Relaxed structures: WMo3Te8

In WMo3Te8, every Te atom was replaced by S or Se. Each began in the structure of WMo3Te8, and the atoms and the lattice relaxed within its symmetry.

WMo3S8 (Imm2), relaxed in rev-vdW-DF2 (VASP):
{"group": "Imm2", "cell": {"a": 3.168, "b": 24.683, "c": 5.488}, "sites": [["Mo", "2b", 0, 0.5, 0.6676], ["Mo", "4d", 0, 0.25, 0.3334], ["S", "4d", 0, 0.0637, 0.3335], ["S", "4d", 0, 0.1865, 0.6666], ["S", "4d", 0, 0.3135, 0.6667], ["S", "4d", 0, 0.4363, 0.3332], ["W", "2a", 0, 0, 0.6656]]}

WMo3Se8 (Imm2), relaxed in rev-vdW-DF2 (VASP):
{"group": "Imm2", "cell": {"a": 3.303, "b": 26.07, "c": 5.721}, "sites": [["Mo", "2b", 0, 0.5, 0.6676], ["Mo", "4d", 0, 0.25, 0.3333], ["Se", "4d", 0, 0.0645, 0.3332], ["Se", "4d", 0, 0.1857, 0.6666], ["Se", "4d", 0, 0.3143, 0.6667], ["Se", "4d", 0, 0.4355, 0.3336], ["W", "2a", 0, 0, 0.6657]]}
